Relaxed structures: SrMgAuAg

In SrMgAuAg, one Sr atom in 13 was replaced by La or Hf. All runs used one cell of 52 atoms, in which the atoms and the lattice relaxed.

SrMgAuAg (R3m), relaxed in PBEsol:
{"group": "R3m", "cell": {"a": 4.676, "c": 15.606}, "sites": [["Ag", "3a", 0, 0, 0.2035], ["Au", "3a", 0, 0, 0.7966], ["Mg", "3a", 0, 0, 0.4939], ["Sr", "3a", 0, 0, 0.9997]]}

SrMgAuAg (R3m), relaxed in HSE06:
{"group": "R3m", "cell": {"a": 4.744, "c": 16.002}, "sites": [["Ag", "3a", 0, 0, 0.2026], ["Au", "3a", 0, 0, 0.798], ["Mg", "3a", 0, 0, 0.4931], ["Sr", "3a", 0, 0, 0]]}

La substituting for Sr in SrMgAuAg (R3m), 1 in 13, relaxed in r2SCAN:
{"group": "R3", "cell": {"a": 16.97, "c": 15.786}, "sites": [["Ag", "3a", 0, 0, 0.7962], ["Ag", "9b", 0.0269, 0.4363, 0.4643], ["Ag", "9b", 0.0513, 0.8724, 0.1259], ["Ag", "9b", 0.1032, 0.7438, 0.4639], ["Ag", "9b", 0.1793, 0.051, 0.4641], ["Au", "3a", 0, 0, 0.1987], ["Au", "9b", 0.0259, 0.4361, 0.8694], ["Au", "9b", 0.0512, 0.8717, 0.5359], ["Au", "9b", 0.1027, 0.7431, 0.8688], ["Au", "9b", 0.1773, 0.0507, 0.875], ["La", "3a", 0, 0, 0.9985], ["Mg", "3a", 0, 0, 0.5074], ["Mg", "9b", 0.0249, 0.4358, 0.1742], ["Mg", "9b", 0.0513, 0.8714, 0.8426], ["Mg", "9b", 0.1027, 0.7439, 0.1724], ["Mg", "9b", 0.1799, 0.0514, 0.1698], ["Sr", "9b", 0.0244, 0.4349, 0.6669], ["Sr", "9b", 0.0513, 0.8721, 0.332], ["Sr", "9b", 0.1018, 0.7438, 0.667], ["Sr", "9b", 0.1796, 0.0515, 0.6683]]}

La substituting for Sr in SrMgAuAg (R3m), 1 in 13, relaxed in PBEsol:
{"group": "R3", "cell": {"a": 16.866, "c": 15.484}, "sites": [["Ag", "3a", 0, 0, 0.2039], ["Ag", "9b", 0.026, 0.5895, 0.8701], ["Ag", "9b", 0.0509, 0.1791, 0.5364], ["Ag", "9b", 0.1031, 0.3603, 0.8698], ["Ag", "9b", 0.179, 0.1277, 0.8753], ["Au", "3a", 0, 0, 0.8013], ["Au", "9b", 0.0264, 0.5903, 0.4637], ["Au", "9b", 0.0507, 0.1774, 0.1237], ["Au", "9b", 0.1028, 0.3593, 0.4633], ["Au", "9b", 0.1795, 0.1284, 0.4635], ["La", "3a", 0, 0, 0.0014], ["Mg", "3a", 0, 0, 0.4922], ["Mg", "9b", 0.0254, 0.5894, 0.1614], ["Mg", "9b", 0.0514, 0.1799, 0.8313], ["Mg", "9b", 0.1025, 0.3583, 0.1589], ["Mg", "9b", 0.1798, 0.1286, 0.1569], ["Sr", "9b", 0.0241, 0.5894, 0.6663], ["Sr", "9b", 0.0516, 0.1795, 0.3313], ["Sr", "9b", 0.1012, 0.3571, 0.6664], ["Sr", "9b", 0.1789, 0.1277, 0.6683]]}

La substituting for Sr in SrMgAuAg (R3m), 1 in 13, relaxed in HSE06:
{"group": "R3", "cell": {"a": 17.117, "c": 15.856}, "sites": [["Ag", "3a", 0, 0, 0.7969], ["Ag", "9b", 0.027, 0.4364, 0.4646], ["Ag", "9b", 0.0514, 0.8723, 0.126], ["Ag", "9b", 0.1032, 0.7438, 0.4642], ["Ag", "9b", 0.1792, 0.0509, 0.4645], ["Au", "3a", 0, 0, 0.1965], ["Au", "9b", 0.0259, 0.4361, 0.8687], ["Au", "9b", 0.0511, 0.8716, 0.5351], ["Au", "9b", 0.1027, 0.7431, 0.8682], ["Au", "9b", 0.1772, 0.0506, 0.8748], ["La", "3a", 0, 0, 0.9982], ["Mg", "3a", 0, 0, 0.5079], ["Mg", "9b", 0.0248, 0.4358, 0.1747], ["Mg", "9b", 0.0512, 0.8715, 0.8441], ["Mg", "9b", 0.1027, 0.744, 0.1729], ["Mg", "9b", 0.1799, 0.0514, 0.1693], ["Sr", "9b", 0.0241, 0.4347, 0.6668], ["Sr", "9b", 0.0511, 0.872, 0.3316], ["Sr", "9b", 0.1018, 0.7441, 0.667], ["Sr", "9b", 0.1796, 0.0514, 0.6684]]}

Hf substituting for Sr in SrMgAuAg (R3m), 1 in 13, relaxed in r2SCAN:
{"group": "R3", "cell": {"a": 16.968, "c": 15.321}, "sites": [["Ag", "3a", 0, 0, 0.8075], ["Ag", "9b", 0.0319, 0.4399, 0.4637], ["Ag", "9b", 0.0509, 0.8734, 0.0999], ["Ag", "9b", 0.1062, 0.7449, 0.4665], ["Ag", "9b", 0.1781, 0.049, 0.4675], ["Au", "3a", 0, 0, 0.1803], ["Au", "9b", 0.0287, 0.4382, 0.8656], ["Au", "9b", 0.0499, 0.8706, 0.5336], ["Au", "9b", 0.105, 0.7426, 0.8687], ["Au", "9b", 0.1705, 0.048, 0.9068], ["Hf", "3a", 0, 0, 0.997], ["Mg", "3a", 0, 0, 0.5092], ["Mg", "9b", 0.0222, 0.4347, 0.1816], ["Mg", "9b", 0.0501, 0.8712, 0.8668], ["Mg", "9b", 0.1024, 0.7458, 0.1668], ["Mg", "9b", 0.179, 0.0509, 0.142], ["Sr", "9b", 0.0091, 0.4244, 0.6649], ["Sr", "9b", 0.0495, 0.8754, 0.3221], ["Sr", "9b", 0.0918, 0.748, 0.6688], ["Sr", "9b", 0.1754, 0.0515, 0.6774]]}

Hf substituting for Sr in SrMgAuAg (R3m), 1 in 13, relaxed in PBEsol:
{"group": "R3", "cell": {"a": 16.88, "c": 14.992}, "sites": [["Ag", "3a", 0, 0, 0.1908], ["Ag", "9b", 0.0279, 0.5878, 0.8671], ["Ag", "9b", 0.049, 0.1779, 0.5321], ["Ag", "9b", 0.1068, 0.3654, 0.8712], ["Ag", "9b", 0.1778, 0.1269, 0.9034], ["Au", "3a", 0, 0, 0.8175], ["Au", "9b", 0.0298, 0.5909, 0.4635], ["Au", "9b", 0.0482, 0.1716, 0.0887], ["Au", "9b", 0.1056, 0.3626, 0.4674], ["Au", "9b", 0.1792, 0.1292, 0.4662], ["Hf", "3a", 0, 0, 0.0014], ["Mg", "3a", 0, 0, 0.4909], ["Mg", "9b", 0.0233, 0.5878, 0.1685], ["Mg", "9b", 0.051, 0.1795, 0.8636], ["Mg", "9b", 0.1008, 0.3552, 0.1498], ["Mg", "9b", 0.1795, 0.1292, 0.131], ["Sr", "9b", 0.0081, 0.5854, 0.6645], ["Sr", "9b", 0.0517, 0.1748, 0.3214], ["Sr", "9b", 0.0896, 0.3395, 0.6688], ["Sr", "9b", 0.1734, 0.1239, 0.6787]]}

Hf substituting for Sr in SrMgAuAg (R3m), 1 in 13, relaxed in HSE06:
{"group": "R3", "cell": {"a": 17.122, "c": 15.369}, "sites": [["Ag", "3a", 0, 0, 0.192], ["Ag", "9b", 0.0278, 0.5881, 0.8667], ["Ag", "9b", 0.0489, 0.1779, 0.532], ["Ag", "9b", 0.1065, 0.365, 0.8698], ["Ag", "9b", 0.1775, 0.1267, 0.9006], ["Au", "3a", 0, 0, 0.8215], ["Au", "9b", 0.0286, 0.5905, 0.4649], ["Au", "9b", 0.0477, 0.1701, 0.0924], ["Au", "9b", 0.105, 0.3621, 0.4682], ["Au", "9b", 0.1793, 0.1294, 0.4671], ["Hf", "3a", 0, 0, 0.0031], ["Mg", "3a", 0, 0, 0.4904], ["Mg", "9b", 0.0232, 0.5875, 0.1667], ["Mg", "9b", 0.0509, 0.1789, 0.8589], ["Mg", "9b", 0.1012, 0.3554, 0.1505], ["Mg", "9b", 0.1789, 0.1289, 0.1316], ["Sr", "9b", 0.0098, 0.5851, 0.6646], ["Sr", "9b", 0.0515, 0.1753, 0.3226], ["Sr", "9b", 0.0906, 0.3417, 0.6686], ["Sr", "9b", 0.1741, 0.1249, 0.6784]]}
